Mg2Sn4BiAs3 (Cm)

This crystal was modelled from MgSn2Sb2 (Cmc21) by replacing Sb by As, then replacing 25% of the As by Bi in an ordered pattern.

How was it computed?
PBEsol: plane-wave DFT (our DFT code), gave the structure
TASK: meta-GGA DFT (VASP), at the PBEsol geometry

Computing times, on virtual CPUs of a shared AMD EPYC server
Method | k-points | One run
PBEsol (our DFT code) | 7×5×7 | 2.6 min on 1 CPU
TASK (VASP) | 7×5×7 | not given
HSE06 (VASP) | 4×3×4 | not given
One run is the wall time to compute the 10-atom cell from scratch, at fixed geometry with those k-points, plus any analysis of its bands, orbitals and charges, which differs between methods.

TASK is a meta-GGA for band gaps, whose exchange depends strongly on the kinetic energy density, with LDA correlation. The density of states is a broadened average over interpolated bands, and can be 20% or more from the value at the Fermi level itself.

Where are the atoms?
The crystal is monoclinic, Cm (No. 8), with a = 16.396 Å, b = 4.500 Å, c = 6.880 Å, β = 91.0°. Its sites are Mg 2a (0.9027, 0, 0.512), 2a (0.1031, 0, 0.977); Sn 2a (0.6948, 0, 0.668), 2a (0.2933, 0, 0.200), 2a (0.5337, 0, 0.307), 2a (0.4808, 0, 0.786); Bi 2a (0.9205, 0, 0.076); As 2a (0.0729, 0, 0.586), 2a (0.6799, 0, 0.095), 2a (0.3183, 0, 0.605).

What does the calculation predict?
Formation energy (eV/atom): PBEsol gives −0.100
Volume per atom (Å³): PBEsol gives 25.37
Density of states within 0.4 eV of E_F (states/eV per atom): PBEsol gives 0.33, TASK gives 0.23

It has no band gap in PBEsol. r2SCAN in the program VASP has no result, as its relaxation didn't settle in 14 steps.